Relaxed structures: RuSe2

In RuSe2, every Ru atom was replaced by Mo, Os or Pt. Each began in the structure of RuSe2, and the atoms and the lattice relaxed within its symmetry.

PtSe2 (Pa-3), relaxed in PBEsol (ABINIT):
{"group": "Pa-3", "cell": {"a": 6.149}, "sites": [["Pt", "4a", 0, 0, 0], ["Se", "8c", 0.1321, 0.6321, 0.8679]]}

MoSe2 (Pa-3), held on the lattice of RuSe2, spin-polarized, relaxed in PBEsol (ABINIT):
{"group": "Pa-3", "cell": {"a": 5.924}, "sites": [["Mo", "4a", 0, 0, 0], ["Se", "8c", 0.1311, 0.6311, 0.8689]]}
